Relaxed structures: ScV3Ru4

In ScV3Ru4, every Sc atom was replaced by Ti, Zr or Hf. Each began in the structure of ScV3Ru4, and the atoms and the lattice relaxed within its symmetry.

ScV3Ru4 (P4/mmm), relaxed in HSEsol (our DFT code):
{"group": "P4/mmm", "cell": {"a": 4.232, "c": 6.003}, "sites": [["Ru", "4i", 0, 0.5, 0.2576], ["Sc", "1a", 0, 0, 0], ["V", "1b", 0, 0, 0.5], ["V", "1c", 0.5, 0.5, 0], ["V", "1d", 0.5, 0.5, 0.5]]}

ScV3Ru4 (P4/mmm), relaxed in HSE06 (our DFT code):
{"group": "P4/mmm", "cell": {"a": 4.266, "c": 6.044}, "sites": [["Ru", "4i", 0, 0.5, 0.2584], ["Sc", "1a", 0, 0, 0], ["V", "1b", 0, 0, 0.5], ["V", "1c", 0.5, 0.5, 0], ["V", "1d", 0.5, 0.5, 0.5]]}

TiV3Ru4 (P4/mmm), relaxed in r2SCAN (VASP):
{"group": "P4/mmm", "cell": {"a": 4.253, "c": 6.026}, "sites": [["Ru", "4i", 0, 0.5, 0.2509], ["Ti", "1a", 0, 0, 0], ["V", "1b", 0, 0, 0.5], ["V", "1c", 0.5, 0.5, 0], ["V", "1d", 0.5, 0.5, 0.5]]}

TiV3Ru4 (P4/mmm), relaxed in HSEsol (our DFT code):
{"group": "P4/mmm", "cell": {"a": 4.193, "c": 5.95}, "sites": [["Ru", "4i", 0, 0.5, 0.2497], ["Ti", "1a", 0, 0, 0], ["V", "1b", 0, 0, 0.5], ["V", "1c", 0.5, 0.5, 0], ["V", "1d", 0.5, 0.5, 0.5]]}

TiV3Ru4 (P4/mmm), relaxed in HSE06 (our DFT code):
{"group": "P4/mmm", "cell": {"a": 4.222, "c": 5.993}, "sites": [["Ru", "4i", 0, 0.5, 0.2494], ["Ti", "1a", 0, 0, 0], ["V", "1b", 0, 0, 0.5], ["V", "1c", 0.5, 0.5, 0], ["V", "1d", 0.5, 0.5, 0.5]]}

ZrV3Ru4 (P4/mmm), spin-polarized, relaxed in r2SCAN (VASP) (doubtful):
{"group": "P4/mmm", "cell": {"a": 4.264, "c": 6.409}, "sites": [["Ru", "4i", 0, 0.5, 0.2762], ["V", "1b", 0, 0, 0.5], ["V", "1c", 0.5, 0.5, 0], ["V", "1d", 0.5, 0.5, 0.5], ["Zr", "1a", 0, 0, 0]]}

ZrV3Ru4 (P4/mmm), spin-polarized, relaxed in HSEsol (our DFT code) (doubtful):
{"group": "P4/mmm", "cell": {"a": 4.21, "c": 6.361}, "sites": [["Ru", "4i", 0, 0.5, 0.2784], ["V", "1b", 0, 0, 0.5], ["V", "1c", 0.5, 0.5, 0], ["V", "1d", 0.5, 0.5, 0.5], ["Zr", "1a", 0, 0, 0]]}

ZrV3Ru4 (P4/mmm), spin-polarized, relaxed in HSE06 (our DFT code) (doubtful):
{"group": "P4/mmm", "cell": {"a": 4.245, "c": 6.406}, "sites": [["Ru", "4i", 0, 0.5, 0.2788], ["V", "1b", 0, 0, 0.5], ["V", "1c", 0.5, 0.5, 0], ["V", "1d", 0.5, 0.5, 0.5], ["Zr", "1a", 0, 0, 0]]}

HfV3Ru4 (P4/mmm), spin-polarized, relaxed in r2SCAN (VASP) (doubtful):
{"group": "P4/mmm", "cell": {"a": 4.276, "c": 6.303}, "sites": [["Hf", "1a", 0, 0, 0], ["Ru", "4i", 0, 0.5, 0.2718], ["V", "1b", 0, 0, 0.5], ["V", "1c", 0.5, 0.5, 0], ["V", "1d", 0.5, 0.5, 0.5]]}

HfV3Ru4 (P4/mmm), spin-polarized, relaxed in HSEsol (our DFT code) (doubtful):
{"group": "P4/mmm", "cell": {"a": 4.217, "c": 6.309}, "sites": [["Hf", "1a", 0, 0, 0], ["Ru", "4i", 0, 0.5, 0.2766], ["V", "1b", 0, 0, 0.5], ["V", "1c", 0.5, 0.5, 0], ["V", "1d", 0.5, 0.5, 0.5]]}

HfV3Ru4 (P4/mmm), spin-polarized, relaxed in HSE06 (our DFT code) (doubtful):
{"group": "P4/mmm", "cell": {"a": 4.252, "c": 6.355}, "sites": [["Hf", "1a", 0, 0, 0], ["Ru", "4i", 0, 0.5, 0.277], ["V", "1b", 0, 0, 0.5], ["V", "1c", 0.5, 0.5, 0], ["V", "1d", 0.5, 0.5, 0.5]]}
